Relaxed structures from a DFT study of As on O's site in Pb2ZrTiO6 (R3m)

They can include metastable forms and reference structures, such as a clean host or a free molecule. Learned potentials proposed many of the starting structures, and made any amorphous part.

A periodic cell (1 As, 35 O, 12 Pb, 6 Ti and 6 Zr atoms, net moment 1 μB), relaxed in DD-RSH-CAM:
60
Lattice="5.7339 -6.621 -4.7477 -2.867 8.2762 -4.7477 5.7339 6.621 4.7477" pbc="T T T"
O 4.377 2.4 -7.647
O 1.602 2.535 -7.558
Ti 2.692 1.712 -6.254
Ti 6.046 6.532 -5.915
O 4.205 0.814 -5.496
O 1.55 5.824 -5.392
O 5.706 -1.711 -5.304
O 7.366 5.425 -5.255
O 2.986 3.259 -5.229
Pb 5.594 3.489 -4.938
O 4.661 5.634 -4.916
Zr 5.412 0.165 -4.097
Zr 2.827 5.009 -3.996
Zr 8.65 5.006 -3.774
O 4.134 -0.906 -2.959
O 5.732 1.699 -2.887
O 8.598 6.747 -2.9
O 1.568 9.024 -2.89
O 1.471 4.029 -2.837
O 7.197 3.979 -2.759
O 2.976 6.595 -2.753
Pb 5.392 -3.137 -2.681
As 7.283 -0.92 -2.706
O 4.382 4.03 -2.745
Pb -0.156 7.015 -2.704
O 4.346 8.91 -2.735
Pb 2.593 1.923 -2.559
Pb 8.353 1.859 -2.621
Pb 5.44 6.73 -2.54
Ti 5.643 3.363 -1.557
Ti 2.794 8.366 -1.582
Ti 2.816 -1.575 -1.532
Ti -0.085 3.367 -1.491
O 1.369 7.405 -0.708
O 7.183 2.268 -0.574
O 1.465 2.492 -0.556
Pb 2.594 5.337 -0.582
O 2.968 -0.087 -0.52
O 4.41 2.356 -0.524
O 10.112 2.42 -0.525
O 7.176 7.46 -0.499
O 4.415 12.343 -0.532
O 5.831 4.809 -0.426
O 4.2 7.247 -0.446
O 3.027 9.735 -0.433
Pb 5.491 0.234 -0.31
O 8.921 -0.227 -0.182
Pb 8.363 4.981 -0.068
Pb 5.555 9.932 -0.081
Pb -0.002 0.222 -0.048
Zr 8.542 1.621 0.841
Zr 2.867 1.877 0.871
Zr 5.628 6.605 0.915
O 8.665 3.359 1.84
O 7.264 5.664 1.891
O 5.834 8.334 1.881
O 4.453 10.637 1.884
O 3.014 3.333 2.112
Pb 5.738 3.519 2.236
O 4.559 5.587 2.259

A periodic cell (1 As, 35 O, 12 Pb, 6 Ti and 6 Zr atoms, charge -1), relaxed in DD-RSH-CAM:
60
Lattice="5.7339 -6.621 -4.7477 -2.867 8.2762 -4.7477 5.7339 6.621 4.7477" pbc="T T T"
O 4.346 2.384 -7.696
Ti 2.706 1.687 -6.261
Ti 6.024 6.542 -5.958
O 4.264 0.875 -5.518
O 5.703 -1.702 -5.36
O 1.585 5.847 -5.412
O 3.001 3.292 -5.293
O 7.455 5.592 -5.258
Pb 5.63 3.472 -4.995
O 4.705 5.629 -4.917
Pb 5.717 -6.503 -4.762
Zr 5.413 0.172 -4.076
Zr 2.845 4.998 -3.977
Zr 8.623 4.941 -3.753
O 4.089 -0.845 -2.999
O 5.709 1.797 -2.953
O 1.443 4.013 -2.923
O 8.639 6.717 -2.886
O 1.53 8.947 -2.868
O 7.115 4.059 -2.782
O 3.008 6.627 -2.815
O 4.322 8.953 -2.752
O 7.316 9.109 -2.813
As 7.183 -0.953 -2.659
O 4.339 4.066 -2.734
Pb -0.145 6.963 -2.695
Pb 5.453 -3.239 -2.645
Pb 8.225 1.691 -2.634
Pb 5.406 6.705 -2.562
Pb 2.554 1.855 -2.544
Ti 5.605 3.381 -1.586
Ti 2.8 8.325 -1.562
Ti 2.817 -1.613 -1.529
Ti -0.117 3.325 -1.487
O 1.407 7.376 -0.667
O 7.189 2.263 -0.596
O 1.49 2.531 -0.556
O 2.955 -0.084 -0.543
O 4.42 2.365 -0.523
O 10.137 2.416 -0.49
O 4.23 7.327 -0.456
O 7.234 7.462 -0.458
O 2.924 9.793 -0.496
O 4.477 12.326 -0.512
O 5.818 4.837 -0.444
Pb 2.487 5.207 -0.428
Pb 5.536 0.178 -0.311
O 8.911 -0.218 -0.194
Pb 8.368 4.953 -0.033
Pb 5.606 9.897 -0.027
Zr 8.536 1.611 0.838
Zr 2.901 1.803 0.857
Zr 5.607 6.568 0.895
O 8.681 3.367 1.829
O 7.23 5.643 1.906
O 5.86 8.31 1.902
O 4.454 10.618 1.877
O 3.129 3.196 2.174
O 4.467 5.603 2.169
Pb 5.701 3.439 2.267

A periodic cell (36 O, 12 Pb, 6 Ti and 6 Zr atoms), relaxed in HSE06:
60
Lattice="5.7339 -6.621 -4.7477 -2.867 8.2762 -4.7477 5.7339 6.621 4.7477" pbc="T T T"
O 4.308 2.385 -7.622
Ti 2.817 1.671 -6.237
O 5.779 -1.688 -5.285
O 4.366 0.855 -5.312
O 2.957 3.3 -5.308
O 1.455 5.762 -5.303
O 4.367 5.786 -5.28
O 7.214 5.8 -5.304
Pb 5.708 -6.538 -4.78
Pb 5.62 3.332 -4.788
Zr 5.696 0.009 -3.876
Zr 2.835 4.986 -3.881
Zr 8.564 4.999 -3.868
O 7.278 -0.882 -2.874
O 5.847 1.73 -2.868
O 4.423 4.074 -2.87
O 1.542 9.009 -2.867
O 4.289 9.002 -2.868
O 7.303 9.06 -2.859
O 4.268 -0.923 -2.841
O 1.43 4.023 -2.848
O 7.171 4.031 -2.833
O 2.996 6.682 -2.842
O 8.714 6.711 -2.841
Pb 5.602 -3.241 -2.451
Pb 2.637 1.781 -2.501
Pb 8.394 1.764 -2.492
Pb 5.481 6.723 -2.512
Pb -0.173 6.798 -2.494
Ti 2.853 -1.612 -1.49
Ti 8.572 -1.631 -1.482
Ti 5.693 3.349 -1.492
Ti -0.051 3.36 -1.496
Ti 2.816 8.32 -1.486
O 1.46 2.467 -0.557
O 7.199 2.471 -0.558
O 4.344 7.457 -0.561
O 4.366 12.373 -0.553
O 2.898 -0.049 -0.539
O 8.644 -0.029 -0.545
O 4.395 2.443 -0.525
O 10.108 2.467 -0.54
O 5.788 4.933 -0.55
O 1.519 7.427 -0.53
O 7.273 7.445 -0.503
O 2.931 9.896 -0.532
Pb 5.629 10.014 -0.054
Pb 5.689 0.115 -0.04
Pb 2.781 5.047 -0.023
Pb 8.511 4.979 -0.02
Zr 2.865 1.709 0.856
Zr 8.598 1.671 0.854
Zr 5.701 6.652 0.851
O 2.928 3.393 1.896
O 8.683 3.389 1.869
O 4.289 5.685 1.882
O 7.257 5.703 1.881
O 5.847 8.344 1.898
O 4.42 10.695 1.869
Pb 5.643 3.488 2.297

A periodic cell (36 O, 12 Pb, 6 Ti and 6 Zr atoms), relaxed in DD-RSH-CAM:
60
Lattice="5.7339 -6.621 -4.7477 -2.867 8.2762 -4.7477 5.7339 6.621 4.7477" pbc="T T T"
O 4.238 2.434 -7.638
Ti 2.853 1.672 -6.24
O 5.735 -1.654 -5.343
O 4.297 0.83 -5.337
O 2.883 3.308 -5.337
O 1.429 5.814 -5.328
O 4.31 5.805 -5.338
O 7.157 5.806 -5.331
Pb 0 3.316 -4.728
Pb 5.744 3.324 -4.726
Pb -2.822 8.3 -4.728
Pb 2.91 8.276 -4.726
Zr 5.714 0.012 -3.859
Zr 2.865 4.977 -3.858
Zr 8.606 4.975 -3.861
O 4.209 -0.887 -2.883
O 7.23 -0.881 -2.898
O 5.75 1.76 -2.886
O 1.37 4.073 -2.885
O 4.395 4.093 -2.888
O 7.103 4.084 -2.889
O 2.909 6.725 -2.883
O 8.645 6.724 -2.888
O 1.532 9.049 -2.881
O 7.262 9.047 -2.884
O 4.236 9.059 -2.897
Pb 5.807 -3.259 -2.387
Pb 2.803 1.686 -2.386
Pb 8.542 1.696 -2.388
Pb -0.058 6.64 -2.391
Pb 5.697 6.658 -2.388
Ti 2.893 -1.642 -1.488
Ti 8.634 -1.638 -1.488
Ti -0.014 3.322 -1.487
Ti 5.716 3.328 -1.484
Ti 2.85 8.286 -1.483
O 2.855 0.009 -0.59
O 8.582 0.007 -0.598
O 1.414 2.491 -0.586
O 4.302 2.508 -0.585
O 7.153 2.501 -0.586
O 10.037 2.498 -0.589
O 5.728 4.975 -0.592
O 1.45 7.463 -0.578
O 4.302 7.469 -0.588
O 7.181 7.464 -0.586
O 2.882 9.936 -0.593
O 4.308 12.431 -0.596
Pb 2.83 4.965 0.019
Pb 8.567 4.984 0.021
Zr 2.896 1.661 0.891
Zr 8.624 1.667 0.885
Zr 5.712 6.628 0.886
O 2.841 3.411 1.86
O 8.573 3.416 1.864
O 4.208 5.735 1.868
O 7.241 5.758 1.853
O 5.741 8.382 1.856
O 4.398 10.726 1.86
Pb 5.802 3.336 2.357

A periodic cell (1 As, 35 O, 12 Pb, 6 Ti and 6 Zr atoms, charge +5), relaxed in HSE06:
60
Lattice="5.7339 -6.621 -4.7477 -2.867 8.2762 -4.7477 5.7339 6.621 4.7477" pbc="T T T"
O 4.119 2.554 -7.615
Ti 2.733 1.641 -6.303
O 4.169 5.947 -5.387
O 2.687 3.36 -5.309
O 4.101 0.915 -5.229
O 7.056 5.737 -5.154
O 5.782 -1.652 -5.121
O 1.275 5.848 -5.104
Pb 6.055 3.316 -5.021
Pb 0.207 3.24 -4.836
Zr 5.314 0.055 -4.04
Zr 2.962 4.946 -4.002
Zr 8.719 4.955 -3.87
O 7.053 4.114 -2.85
O 2.768 6.756 -2.864
O 5.846 1.609 -2.777
O 1.338 4.234 -2.782
Pb 0.317 6.549 -2.785
O 8.462 6.712 -2.823
O 4.177 9.119 -2.803
O 7.198 9.068 -2.812
O 4.207 -0.865 -2.698
O 4.295 4.085 -2.748
O 1.388 9.066 -2.693
Pb 5.885 -3.5 -2.608
Pb 5.962 6.389 -2.552
Pb 2.671 1.446 -2.454
Pb 9.053 1.957 -2.316
Ti 2.871 8.428 -1.778
Ti 5.9 3.095 -1.672
Ti 2.916 -1.692 -1.464
Ti 8.781 -1.744 -1.469
Ti 0.136 3.484 -1.437
Pb 3.345 4.434 -0.721
O 8.426 -0.012 -0.584
O 1.511 2.576 -0.56
O 5.688 4.986 -0.553
O 7.004 7.549 -0.566
O 2.711 0.003 -0.489
O 4.324 2.508 -0.518
O 10.09 2.522 -0.456
O 7.223 2.593 -0.515
O 1.356 7.454 -0.516
O 2.749 9.924 -0.525
O 4.219 12.464 -0.524
Pb 5.958 -0.163 -0.313
O 3.888 7.351 -0.261
Pb 0.17 -0.054 -0.082
Pb 8.439 4.763 -0.069
As 2.504 6.657 0.569
Zr 8.663 1.58 0.851
Zr 2.871 1.672 0.895
Zr 5.741 6.563 0.884
O 8.473 3.386 1.93
O 7.227 5.765 1.906
O 5.744 8.371 1.912
O 2.713 3.445 1.971
O 4.193 5.768 1.99
O 4.338 10.7 2.051
Pb 6 3.344 2.209

A periodic cell (1 As, 35 O, 12 Pb, 6 Ti and 6 Zr atoms, charge -1), relaxed in r2SCAN:
60
Lattice="5.7339 -6.621 -4.7477 -2.867 8.2762 -4.7477 5.7339 6.621 4.7477" pbc="T T T"
O 4.287 2.394 -7.676
Ti 2.727 1.679 -6.291
Ti 5.999 6.525 -5.973
O 4.297 0.891 -5.518
O 5.7 -1.649 -5.383
O 1.624 5.874 -5.411
O 3.039 3.311 -5.29
O 7.543 5.69 -5.307
Pb 5.589 3.406 -5.072
O 4.727 5.623 -4.854
Zr 5.432 0.135 -4.078
Zr 2.844 5.001 -3.965
Zr 8.613 4.927 -3.788
O 4.057 -0.811 -2.982
O 5.703 1.797 -2.943
O 1.417 4.035 -2.908
O 8.623 6.718 -2.863
O 7.097 4.084 -2.781
O 2.99 6.632 -2.78
O 1.503 8.935 -2.844
O 4.304 8.971 -2.755
O 7.272 9.123 -2.768
Pb 5.472 -3.302 -2.679
Pb 8.241 1.656 -2.692
O 4.289 4.051 -2.684
Pb -0.151 6.883 -2.722
As 7.161 -0.972 -2.636
Pb 2.587 1.841 -2.581
Pb 5.457 6.698 -2.589
Ti 5.621 3.355 -1.59
Ti 2.796 8.318 -1.567
Ti 2.829 -1.619 -1.542
Ti -0.088 3.323 -1.512
O 7.195 2.278 -0.613
O 1.417 7.396 -0.608
O 2.93 -0.05 -0.518
O 4.425 2.374 -0.47
O 10.145 2.424 -0.456
O 1.514 2.588 -0.527
O 2.94 9.829 -0.472
O 5.843 4.857 -0.43
Pb 2.541 5.189 -0.414
O 4.246 7.361 -0.449
O 7.262 7.424 -0.416
O 4.55 12.277 -0.426
Pb 5.554 0.147 -0.322
O 8.92 -0.2 -0.188
Pb 8.344 4.963 -0.099
Pb 5.559 9.954 -0.133
Zr 8.531 1.625 0.822
Zr 2.871 1.763 0.849
Zr 5.619 6.599 0.887
O 8.679 3.369 1.869
O 4.432 10.599 1.883
O 7.197 5.622 1.958
O 5.872 8.3 1.973
O 4.408 5.617 2.108
O 3.118 3.164 2.222
Pb 5.661 3.438 2.155
Pb 5.691 6.705 4.645

A periodic cell (1 As, 35 O, 12 Pb, 6 Ti and 6 Zr atoms, charge +5), relaxed in DD-RSH-CAM:
60
Lattice="5.7339 -6.621 -4.7477 -2.867 8.2762 -4.7477 5.7339 6.621 4.7477" pbc="T T T"
O 4.115 2.567 -7.628
Ti 2.727 1.639 -6.299
O 4.196 5.934 -5.371
O 2.691 3.359 -5.313
O 4.109 0.924 -5.249
O 7.077 5.737 -5.171
O 5.758 -1.641 -5.148
O 1.29 5.864 -5.124
Pb 6.063 3.313 -4.994
Pb 0.21 3.235 -4.806
Zr 5.303 0.064 -4.049
Zr 2.96 4.942 -3.998
Zr 8.721 4.957 -3.866
O 7.046 4.12 -2.858
O 2.762 6.763 -2.877
O 5.814 1.637 -2.803
O 1.322 4.236 -2.793
Pb 0.33 6.544 -2.776
O 8.463 6.718 -2.83
O 4.169 9.117 -2.817
O 7.199 9.066 -2.807
O 4.171 -0.852 -2.729
O 4.28 4.101 -2.736
O 1.39 9.064 -2.701
Pb 5.902 -3.509 -2.587
Pb 5.97 6.379 -2.534
Pb 2.668 1.44 -2.43
Pb 9.058 1.94 -2.305
Ti 2.863 8.434 -1.781
Ti 5.9 3.098 -1.673
Ti 2.917 -1.69 -1.463
Ti 8.79 -1.748 -1.465
Ti 0.129 3.486 -1.434
Pb 3.353 4.439 -0.705
O 8.442 -0.026 -0.571
O 1.509 2.589 -0.568
O 5.683 4.984 -0.558
O 7.014 7.541 -0.564
O 2.711 0.008 -0.5
O 4.321 2.518 -0.525
O 10.088 2.521 -0.464
O 7.228 2.583 -0.539
O 1.363 7.463 -0.529
O 2.754 9.927 -0.541
O 4.24 12.458 -0.519
Pb 5.984 -0.185 -0.288
O 3.873 7.351 -0.269
Pb 0.174 -0.054 -0.059
Pb 8.445 4.755 -0.037
As 2.498 6.67 0.557
Zr 8.665 1.575 0.864
Zr 2.879 1.673 0.9
Zr 5.736 6.556 0.892
O 8.469 3.385 1.924
O 7.208 5.752 1.909
O 5.736 8.367 1.903
O 2.718 3.437 1.98
O 4.178 5.769 1.976
O 4.327 10.681 2.043
Pb 6.009 3.344 2.243

A periodic cell (1 As, 35 O, 12 Pb, 6 Ti and 6 Zr atoms, charge +5), relaxed in r2SCAN:
60
Lattice="5.7339 -6.621 -4.7477 -2.867 8.2762 -4.7477 5.7339 6.621 4.7477" pbc="T T T"
O 4.116 2.544 -7.597
Ti 2.758 1.644 -6.327
O 4.152 5.965 -5.405
O 2.687 3.363 -5.306
O 4.112 0.916 -5.208
O 5.801 -1.665 -5.097
O 7.038 5.728 -5.132
O 1.265 5.833 -5.068
Pb 6.035 3.304 -5.049
Pb 0.213 3.242 -4.891
Zr 5.34 0.04 -4.031
Zr 2.97 4.95 -4.012
Zr 8.712 4.95 -3.885
O 4.314 4.062 -2.757
O 7.064 4.116 -2.829
O 1.361 4.225 -2.77
Pb 0.291 6.541 -2.788
O 2.782 6.75 -2.84
O 8.463 6.711 -2.814
O 4.18 9.128 -2.794
O 7.193 9.069 -2.804
O 4.239 -0.87 -2.659
O 5.883 1.582 -2.747
O 1.375 9.062 -2.675
Pb 5.86 -3.479 -2.647
Pb 5.953 6.406 -2.567
Pb 2.687 1.455 -2.481
Pb 9.028 1.98 -2.317
Ti 2.873 8.401 -1.764
Ti 5.885 3.112 -1.669
Ti 2.908 -1.7 -1.478
Ti 8.763 -1.738 -1.478
Ti 0.136 3.463 -1.463
Pb 3.303 4.429 -0.729
O 8.407 0.007 -0.605
O 1.517 2.555 -0.557
O 7.001 7.551 -0.559
O 2.707 -0.002 -0.473
O 4.333 2.492 -0.506
O 7.229 2.618 -0.485
O 5.686 4.98 -0.547
O 1.362 7.456 -0.506
O 2.75 9.916 -0.506
O 4.198 12.476 -0.534
O 10.096 2.523 -0.444
Pb 5.918 -0.136 -0.342
O 3.903 7.35 -0.254
Pb 0.169 -0.056 -0.13
Pb 8.449 4.77 -0.113
As 2.51 6.657 0.601
Zr 8.653 1.579 0.843
Zr 2.869 1.663 0.886
Zr 5.755 6.571 0.87
O 8.486 3.39 1.948
O 7.251 5.776 1.909
O 5.743 8.383 1.928
O 2.703 3.459 1.956
O 4.206 5.775 2.003
O 4.347 10.723 2.064
Pb 5.981 3.33 2.169

A periodic cell (1 As, 35 O, 12 Pb, 6 Ti and 6 Zr atoms, charge +3), relaxed in r2SCAN:
60
Lattice="5.7339 -6.621 -4.7477 -2.867 8.2762 -4.7477 5.7339 6.621 4.7477" pbc="T T T"
O 4.2 2.459 -7.595
Ti 2.852 1.686 -6.328
Ti 5.847 6.607 -5.712
O 2.726 3.32 -5.333
O 7.315 5.581 -5.289
O 1.433 5.862 -5.295
O 5.718 -1.697 -5.194
O 4.185 0.892 -5.238
O 4.349 5.778 -5.121
Pb 5.919 3.312 -4.804
Zr 5.555 0.091 -4.071
Zr 2.847 4.909 -4.033
Zr 8.709 5.035 -3.815
As 8.001 -1.271 -3.19
O 4.309 3.977 -2.872
O 1.441 9.072 -2.858
O 4.185 -0.79 -2.833
O 5.818 1.682 -2.821
O 1.332 4.053 -2.83
O 7.103 4.095 -2.826
O 2.7 6.646 -2.821
O 8.448 6.739 -2.778
O 4.151 9.087 -2.771
O 7.254 9.181 -2.805
Pb 0.224 6.841 -2.654
Pb 5.437 -3.432 -2.589
Pb 2.904 1.664 -2.51
Pb 8.785 1.917 -2.492
Pb 5.93 6.583 -2.416
Ti 2.86 -1.607 -1.476
Ti 5.791 3.217 -1.545
Ti 0.022 3.393 -1.483
Ti 2.883 8.313 -1.462
Pb 3.139 5.012 -0.996
O 1.373 2.38 -0.573
O 4.305 2.428 -0.58
O 5.644 4.942 -0.595
O 1.31 7.529 -0.606
O 2.827 0.007 -0.489
O 10.059 2.45 -0.478
O 7.156 2.525 -0.472
O 4.173 7.32 -0.528
O 7.063 7.478 -0.513
O 4.362 12.35 -0.508
O 2.881 9.852 -0.423
O 8.619 -0.01 -0.301
Pb 0.056 0.258 -0.158
Pb 5.674 0.05 -0.051
Pb 8.539 4.938 -0.03
Pb 5.767 9.845 -0.046
Zr 2.851 1.752 0.827
Zr 8.532 1.669 0.918
Zr 5.697 6.594 0.853
O 2.671 3.592 1.779
O 8.67 3.447 1.922
O 7.125 5.662 1.938
O 5.611 8.302 1.902
O 4 5.777 1.982
O 4.329 10.615 2.005
Pb 5.859 3.313 2.336

A periodic cell (1 As, 35 O, 12 Pb, 6 Ti and 6 Zr atoms, charge -1), relaxed in r2SCAN:
60
Lattice="5.7339 -6.621 -4.7477 -2.867 8.2762 -4.7477 5.7339 6.621 4.7477" pbc="T T T"
O 4.307 2.389 -7.653
Ti 2.717 1.688 -6.298
Ti 6.009 6.536 -5.975
O 4.265 0.843 -5.528
O 1.6 5.857 -5.417
O 5.701 -1.676 -5.341
O 3.049 3.289 -5.261
O 7.469 5.569 -5.302
Pb 5.592 3.423 -5.114
O 4.703 5.623 -4.873
O 6.067 8.048 -4.889
Zr 5.426 0.152 -4.078
Zr 2.832 4.996 -3.974
Zr 8.615 4.943 -3.781
O 4.084 -0.82 -2.957
O 5.702 1.818 -2.957
O 1.427 4.036 -2.876
O 8.594 6.738 -2.891
O 2.982 6.639 -2.793
O 1.511 8.968 -2.835
O 7.291 9.166 -2.773
Pb 5.481 -3.256 -2.686
Pb 8.272 1.699 -2.683
O 4.289 4.086 -2.675
O 7.122 4.088 -2.743
Pb -0.133 6.893 -2.711
O 4.326 8.97 -2.726
As 7.195 -0.934 -2.639
Pb 2.59 1.842 -2.593
Pb 5.46 6.673 -2.597
Ti 5.615 3.361 -1.599
Ti 2.796 8.31 -1.569
Ti 2.818 -1.612 -1.547
Ti -0.087 3.33 -1.516
O 7.182 2.255 -0.611
O 1.399 7.375 -0.631
O 2.928 -0.068 -0.495
O 4.418 2.36 -0.489
O 10.132 2.4 -0.483
O 1.492 2.545 -0.539
O 4.499 12.28 -0.468
O 5.849 4.836 -0.396
Pb 2.557 5.183 -0.422
O 4.214 7.317 -0.437
O 7.237 7.431 -0.439
O 2.979 9.793 -0.438
Pb 5.569 0.149 -0.327
Pb -0.024 0.12 -0.101
Pb 8.352 4.977 -0.105
Pb 5.544 9.943 -0.138
Zr 8.533 1.628 0.823
Zr 2.874 1.771 0.839
Zr 5.62 6.594 0.881
O 8.672 3.382 1.847
O 7.211 5.656 1.941
O 5.861 8.315 1.935
O 4.449 10.636 1.883
O 3.086 3.194 2.182
Pb 5.687 3.429 2.182
O 4.454 5.619 2.17

A periodic cell (1 As, 35 O, 12 Pb, 6 Ti and 6 Zr atoms, charge +4, atomic moments summing to 0.8 μB), relaxed in r2SCAN:
60
Lattice="5.7339 -6.621 -4.7477 -2.867 8.2762 -4.7477 5.7339 6.621 4.7477" pbc="T T T"
O 4.091 2.564 -7.596
Ti 2.842 1.613 -6.33
O 4.228 5.883 -5.372
O 4.246 0.798 -5.324
O 2.782 3.299 -5.262
O 7.125 5.706 -5.275
O 5.896 -1.667 -5.197
O 1.348 5.831 -5.231
Pb 0.299 3.173 -4.975
Pb 6.031 3.154 -4.975
Pb 2.35 8.006 -4.741
Zr 5.553 0.048 -4.083
Zr 2.946 4.911 -3.968
Zr 8.655 4.985 -3.887
O 5.569 1.799 -2.872
O 8.483 6.771 -2.872
O 4.248 -0.866 -2.81
O 1.346 4.168 -2.843
O 7.083 4.15 -2.816
O 2.719 6.698 -2.784
O 4.146 9.146 -2.803
O 1.512 -0.718 -2.697
O 4.34 4.257 -2.674
Pb 0.122 6.296 -2.651
O 7.131 9.08 -2.714
O 1.408 9.189 -2.658
Pb 3.007 11.295 -2.581
Pb 5.807 -3.428 -2.548
Pb 2.81 1.481 -2.516
Pb 5.903 6.524 -2.515
As 7.173 0.651 -1.671
Ti 2.833 -1.743 -1.61
Ti 5.606 3.334 -1.618
Ti 2.924 8.197 -1.566
Ti 8.75 -1.826 -1.522
Ti 0.036 3.257 -1.492
O 7.093 2.168 -0.723
O 8.481 -0.038 -0.552
O 1.425 2.443 -0.578
O 2.831 0.029 -0.472
O 10.03 2.584 -0.469
O 5.913 4.867 -0.454
O 4.284 7.419 -0.506
O 7.144 7.478 -0.51
O 2.858 9.921 -0.463
O 4.27 12.515 -0.512
O 4.275 2.607 -0.447
O 1.485 7.54 -0.353
Pb 8.657 4.773 -0.294
Pb 2.911 4.855 -0.348
Pb 0.242 -0.07 -0.211
Zr 8.659 1.599 0.869
Zr 2.833 1.699 0.899
Zr 5.759 6.473 0.86
Pb 3.357 8.497 1.569
O 8.405 3.423 1.828
O 2.584 3.562 1.822
O 4.06 5.808 1.887
O 5.718 8.388 1.87
O 4.36 10.861 2.073
